Relaxed structures: InN

In InN, one In atom in 16 was replaced by Cr or Nb. All runs used one cell of 32 atoms, in which the atoms and the lattice relaxed.

InN (F-43m), relaxed in SOGGA (VASP):
{"group": "F-43m", "cell": {"a": 4.977}, "sites": [["In", "4a", 0, 0, 0], ["N", "4c", 0.25, 0.25, 0.25]]}

Cr substituting for In in InN (F-43m), 1 in 16, spin-polarized, relaxed in r2SCAN (our DFT code):
{"group": "I-43m", "cell": {"a": 9.94}, "sites": [["Cr", "2a", 0, 0, 0], ["In", "6b", 0, 0, 0.5], ["In", "24g", 0.0009, 0.2476, 0.7524], ["N", "8c", 0.1103, 0.1103, 0.1103], ["N", "24g", 0.1245, 0.3733, 0.3733]]}

Cr substituting for In in InN (F-43m), 1 in 16, spin-polarized, relaxed in PBEsol (our DFT code):
{"group": "I-43m", "cell": {"a": 9.912}, "sites": [["Cr", "2a", 0, 0, 0], ["In", "6b", 0, 0, 0.5], ["In", "24g", 0.0007, 0.2475, 0.7525], ["N", "8c", 0.1094, 0.1094, 0.1094], ["N", "24g", 0.1245, 0.3733, 0.3733]]}

Cr substituting for In in InN (F-43m), 1 in 16, spin-polarized, relaxed in SOGGA (VASP):
{"group": "I-43m", "cell": {"a": 9.891}, "sites": [["Cr", "2a", 0, 0, 0], ["In", "6b", 0, 0, 0.5], ["In", "24g", 0.0006, 0.2475, 0.7525], ["N", "8c", 0.1094, 0.1094, 0.1094], ["N", "24g", 0.1246, 0.3733, 0.3733]]}

Nb substituting for In in InN (F-43m), 1 in 16, spin-polarized, relaxed in r2SCAN (our DFT code):
{"group": "I-43m", "cell": {"a": 10.016}, "sites": [["In", "6b", 0, 0, 0.5], ["In", "24g", 0.0016, 0.251, 0.749], ["N", "8c", 0.1136, 0.1136, 0.1136], ["N", "24g", 0.1255, 0.3744, 0.3744], ["Nb", "2a", 0, 0, 0]]}

Nb substituting for In in InN (F-43m), 1 in 16, spin-polarized, relaxed in PBEsol (our DFT code):
{"group": "I-43m", "cell": {"a": 9.987}, "sites": [["In", "6b", 0, 0, 0.5], ["In", "24g", 0.0014, 0.2509, 0.7491], ["N", "8c", 0.1136, 0.1136, 0.1136], ["N", "24g", 0.1255, 0.1255, 0.6255], ["Nb", "2a", 0, 0, 0]]}

Nb substituting for In in InN (F-43m), 1 in 16, spin-polarized, relaxed in SOGGA (VASP):
{"group": "I-43m", "cell": {"a": 9.964}, "sites": [["In", "6b", 0, 0, 0.5], ["In", "24g", 0.0013, 0.2509, 0.7491], ["N", "8c", 0.1136, 0.1136, 0.1136], ["N", "24g", 0.1254, 0.1254, 0.6256], ["Nb", "2a", 0, 0, 0]]}
